Relaxed structures: UB2

One point defect at a time was put into UB2: B vacancy; C interstitial; O interstitial. The perfect cell has 36 atoms. In each cell the atoms and the lattice relaxed.

UB2 (P6/mmm), relaxed in r2SCAN:
{"group": "P6/mmm", "cell": {"a": 3.076, "c": 4.022}, "sites": [["B", "2d", "1/3", "2/3", 0.5], ["U", "1a", 0, 0, 0]]}

UB2 (P6/mmm), relaxed in PBEsol:
{"group": "P6/mmm", "cell": {"a": 3.054, "c": 3.986}, "sites": [["B", "2d", "1/3", "2/3", 0.5], ["U", "1a", 0, 0, 0]]}

A neutral B vacancy in UB2 (P6/mmm), 36-atom cell, relaxed in r2SCAN:
{"group": "R32", "cell": {"a": 10.709, "c": 11.945}, "sites": [["B", "6c", 0, 0, 0.3319], ["B", "9d", 0, 0.1821, 0], ["B", "9d", 0, 0.5007, 0], ["B", "9d", 0, 0.6666, 0], ["B", "18f", 0.0013, 0.1657, 0.3324], ["B", "18f", 0.0032, 0.5015, 0.3343], ["U", "9e", 0, 0.3313, 0.5], ["U", "9e", 0, 0.8342, 0.5], ["U", "18f", 0.0003, 0.8357, 0.8361]]}

A neutral B vacancy in UB2 (P6/mmm), 36-atom cell, relaxed in PBEsol:
{"group": "R32", "cell": {"a": 10.618, "c": 11.851}, "sites": [["B", "6c", 0, 0, 0.168], ["B", "9e", 0, 0.1802, 0.5], ["B", "9e", 0, 0.5004, 0.5], ["B", "9e", 0, 0.6664, 0.5], ["B", "18f", 0.001, 0.1658, 0.8324], ["B", "18f", 0.0027, 0.5016, 0.8342], ["U", "9d", 0, 0.3317, 0], ["U", "9d", 0, 0.8344, 0], ["U", "18f", 0, 0.8356, 0.6643]]}

A neutral C interstitial in UB2 (P6/mmm), 36-atom cell, relaxed in r2SCAN:
37
Lattice="6.2034 -0.0139 4.0553 -3.1109 5.3877 4.051 -3.09 -5.3793 4.0559" pbc="T T T"
B 1.525 0.831 2
B -0.03 1.78 2.005
B -1.502 -0.941 2.129
B -1.541 0.863 2.056
C 2.351 1.299 3.284
U -1.516 -2.741 4.066
U -3.102 0.007 4.068
U 0.059 -0.006 4.073
U -1.597 2.655 4.065
U -3.04 5.338 4.093
U 3.294 -0.343 4.169
B -3.104 -1.819 6.026
B -1.52 -0.904 6.026
B 0.075 -3.601 6.054
B 0.03 -1.78 6.06
B -4.638 -0.925 6.075
B 1.579 -0.931 6.111
B -4.621 0.863 6.117
B -1.528 0.871 6.075
B 1.577 0.867 6.099
B -3.084 1.75 6.117
B 0.02 1.756 6.082
B 3.107 1.75 6.099
B -3.084 3.536 6.137
B -0.016 3.534 6.123
B 3.115 3.543 6.082
B -1.55 4.401 6.103
B 1.594 4.463 6.123
B 3.123 -1.867 6.185
U 1.533 -2.752 8.129
U -3.017 -0.142 8.1
U 0.056 0.013 8.12
U -1.547 2.604 8.148
U 1.535 2.706 8.144
U -1.709 -2.409 8.157
B -1.48 0.845 10.158
B 0.036 1.741 10.193

A neutral C interstitial in UB2 (P6/mmm), 36-atom cell, relaxed in PBEsol:
37
Lattice="6.1509 -0.0257 4.0158 -3.0948 5.36 4.0114 -3.0535 -5.3399 4.0163" pbc="T T T"
B 1.513 0.826 1.971
B -1.528 0.858 2.036
B -0.028 1.772 1.989
B -1.487 -0.934 2.103
C 2.33 1.285 3.26
U -1.503 -2.712 4.026
U -3.073 0.008 4.03
U 0.059 -0.006 4.033
U -1.581 2.642 4.025
U 3.266 -0.346 4.128
U -3.032 5.309 4.051
B 0.078 -3.579 5.985
B -3.073 -1.797 5.977
B 0.028 -1.772 6.005
B -4.598 -0.909 6.017
B -1.51 -0.895 5.977
B -1.517 0.87 6.017
B 1.562 0.856 6.034
B 0.018 1.744 6.024
B 3.08 1.732 6.034
B 3.082 3.513 6.024
B -1.541 4.382 6.043
B 3.101 -1.862 6.119
B 1.569 -0.931 6.052
B -4.586 0.866 6.056
B -3.06 1.748 6.056
B -3.063 3.521 6.075
B -0.017 3.514 6.065
B 1.567 4.428 6.065
U 1.525 -2.737 8.049
U -3.005 -0.11 8.022
U 0.051 0.007 8.04
U -1.683 -2.401 8.083
U -1.533 2.597 8.067
U 1.529 2.665 8.061
B -1.476 0.842 10.059
B 0.03 1.729 10.091

A neutral O interstitial in UB2 (P6/mmm), 36-atom cell, relaxed in r2SCAN:
{"group": "R3", "cell": {"a": 10.752, "c": 12.169}, "sites": [["B", "3a", 0, 0, 0.0028], ["B", "3a", 0, 0, 0.3359], ["B", "3a", 0, 0, 0.6642], ["B", "9b", 0.0009, 0.8354, 0.9949], ["B", "9b", 0.0027, 0.3359, 0.0007], ["B", "9b", 0.003, 0.5031, 0.9995], ["B", "9b", 0.1593, 0.667, 0.3246], ["B", "9b", 0.1662, 0.1651, 0.3343], ["B", "9b", 0.1667, 0.8317, 0.6659], ["B", "9b", 0.1667, 0.8323, 0.9996], ["O", "3a", 0, 0, 0.7909], ["U", "9b", 0.0001, 0.6711, 0.1649], ["U", "9b", 0.0015, 0.1637, 0.1661], ["U", "9b", 0.1447, 0.4762, 0.5021], ["U", "9b", 0.1648, 0.4981, 0.1677]]}

A neutral O interstitial in UB2 (P6/mmm), 36-atom cell, relaxed in PBEsol:
{"group": "R3", "cell": {"a": 10.675, "c": 12.043}, "sites": [["B", "3a", 0, 0, 0.1631], ["B", "3a", 0, 0, 0.5013], ["B", "3a", 0, 0, 0.8299], ["B", "9b", 0.0002, 0.3307, 0.8319], ["B", "9b", 0.0004, 0.8265, 0.5066], ["B", "9b", 0.0011, 0.8349, 0.8315], ["B", "9b", 0.0012, 0.5013, 0.4996], ["B", "9b", 0.0016, 0.5013, 0.8331], ["B", "9b", 0.1657, 0.1648, 0.1708], ["B", "9b", 0.1667, 0.8303, 0.4996], ["O", "3a", 0, 0, 0.3729], ["U", "9b", 0.0017, 0.191, 0.3308], ["U", "9b", 0.0042, 0.6669, 0.6675], ["U", "9b", 0.1642, 0.0012, 0.9998], ["U", "9b", 0.1645, 0.4977, 0.3313]]}
